Relaxed structures: NbB2

In NbB2, a fraction x of the Nb atoms was replaced by Mo. Every composition used one cell of 6 atoms with 2 of these sites, and the atoms and the lattice relaxed.

NbB2 (Cmmm), relaxed in optB88-vdW (VASP):
{"group": "Cmmm", "cell": {"a": 3.104, "b": 5.372, "c": 3.356}, "sites": [["B", "4j", 0, 0.3334, 0.5], ["Nb", "2a", 0, 0, 0]]}

NbMoB4 (Immm), relaxed in optB88-vdW (VASP):
{"group": "Immm", "cell": {"a": 3.062, "b": 5.305, "c": 6.726}, "sites": [["B", "8l", 0, 0.3328, 0.2497], ["Mo", "2a", 0, 0, 0], ["Nb", "2c", 0, 0, 0.5]]}

MoB2 (P6/mmm), relaxed in optB88-vdW (VASP):
{"group": "P6/mmm", "cell": {"a": 3.019, "c": 3.378}, "sites": [["B", "2d", "1/3", "2/3", 0.5], ["Mo", "1a", 0, 0, 0]]}
